Computed properties of Ba2ZnCdO2Se2 (Pm)

Ba2ZnCdO2Se2 was derived from BaHgOS (Pm; itself made from BaCdO2 by substitution) by replacing S by Se, then replacing Hg by Zn, then replacing 50% of the Zn by Cd in an ordered pattern.

How was it computed?
PBE: plane-wave DFT, gave the structure
HSE03: hybrid DFT, at the PBE geometry
MACE-MPA-0: machine-learned potential, relaxed for itself

Computing times, on virtual CPUs of a shared Intel Xeon (Granite Rapids) server
Method | k-points | One run
PBE | 4×7×2 | 2.2 min on 1 CPU
r2SCAN | 4×7×2 | 1.7 min on 2 CPUs
HSE03 | 2×4×1 | 5.7 min on 2 CPUs
MACE-MPA-0 | n/a | under 1 s on 1 CPU
One run is the wall time to compute the 16-atom cell from scratch, at fixed geometry with those k-points, plus any analysis of its bands, orbitals and charges, which differs between methods.

A machine-learned potential finds that this structure, once disturbed, distorts and gains at least 24 meV per atom.

Where are the atoms?
Monoclinic, Pm (No. 6), with a = 7.211 Å, b = 3.862 Å, c = 13.914 Å, β = 94.8°
O 1b (0.652, 1/2, 0.9858), 1a (0.526, 0, 0.7934), 1b (0.025, 1/2, 0.2717), 1a (0.989, 0, 0.7308)
Se 1a (0.781, 0, 0.4650), 1b (0.324, 1/2, 0.5531), 1a (0.174, 0, 0.9955), 1b (0.540, 1/2, 0.2451)
Ba 1a (0.855, 0, 0.1548), 1b (0.234, 1/2, 0.8005), 1a (0.263, 0, 0.3528), 1b (0.716, 1/2, 0.7051)
Cd 1b (0.389, 1/2, 0.0697), 1a (0.088, 0, 0.5864)
Zn 1b (0.836, 1/2, 0.3642), 1a (0.608, 0, 0.9261)

What is known of its stability?
At 0 K, MACE-MPA-0 finds a vibration that is very soft or unstable.

What does the calculation predict?
Method | Band gap (eV) | Formation energy (eV/atom) | Volume per atom (Å³) | Harmonic-mean electron mass (m_e)
PBE | 0.50 | −1.581 | 24.13 | 0.288
HSE03 | 1.20 | n/a | n/a | n/a
MACE-MPA-0 | n/a | −1.638 | 24.29 | n/a

In PBE the gap is nearly direct; the valence edge is mainly Se p.